Tetragonal La2Ni3AlGe4 from first principles

The starting structure is a calculated one from the Alexandria database (agm004510609).

How was it computed?
We optimised the atoms and lattice with plane-wave r2SCAN in our DFT code, keeping the symmetry. For comparison we relaxed it with PBEsol (our DFT code), the machine-learned potential MACE-MPA-0 and the hybrid HISS (our DFT code).

Computing times, on virtual CPUs of a shared AMD EPYC server
Method | k-points | One run
r2SCAN (our DFT code) | 7×7×3 | 39 s on 1 CPU
r2SCAN (VASP) | 7×7×3 | not given
PBEsol (our DFT code) | 7×7×3 | 27 s on 1 CPU
MVS (VASP) | 7×7×3 | not given
r2SCAN+rVV10 (our DFT code) | 7×7×3 | 34 s on 1 CPU
HISS (our DFT code) | 7×7×3 | 86 s on 4 CPUs
HSE06 (our DFT code) | 7×7×3 | 89 s on 4 CPUs
MACE-MPA-0 | n/a | under 1 s on 1 CPU
PBEsol+DMFT (w2dynamics) | 8×8×4 | not given
One run is the wall time to compute the 10-atom cell from scratch, at fixed geometry with those k-points, plus any analysis of its bands, orbitals and charges, which differs between methods. DMFT's k-points and times are for primitive cells, which can have fewer atoms, and one run covers its bands and all the iterations of its loop.

The properties listed below are for a state with no moment on Ni. HISS tends to make a metal's bands too wide and its moments too large, so a GGA is often nearer to measurement. HISS is a doubly range-separated hybrid on PBE, with exact exchange only at middle range. The density of states is a broadened average over interpolated bands, and can be 20% or more from the value at the Fermi level itself.

What does the calculation predict?
Formation energy (eV/atom): r2SCAN gives −0.715, PBEsol gives −0.742, MACE-MPA-0 gives −0.703
Bulk modulus (GPa): PBEsol gives 116
Density of states within 0.4 eV of E_F (states/eV per atom): r2SCAN gives 0.39, PBEsol gives 0.41, HISS gives 0.28
Shear modulus (GPa): PBEsol gives 54

What is known of its stability?
At 0 K, PBEsol finds no imaginary vibration at the zone centre, though MACE-MPA-0 finds it unstable against strain.

Where are the atoms?
The crystal is tetragonal (P-4m2). Its primitive cell in fractional coordinates:
a, b, c = 4.164, 4.164, 10.197 Å; α, β, γ = 90°, 90°, 90°
Al 0.5 0.5 0
Ni 0 0 0
Ni 0.5 0 0.6182
Ni 0 0.5 0.3818
Ge 0.5 0.5 0.5
Ge 0 0 0.5
Ge 0.5 0 0.856
Ge 0 0.5 0.144
La 0.5 0 0.2607
La 0 0.5 0.7393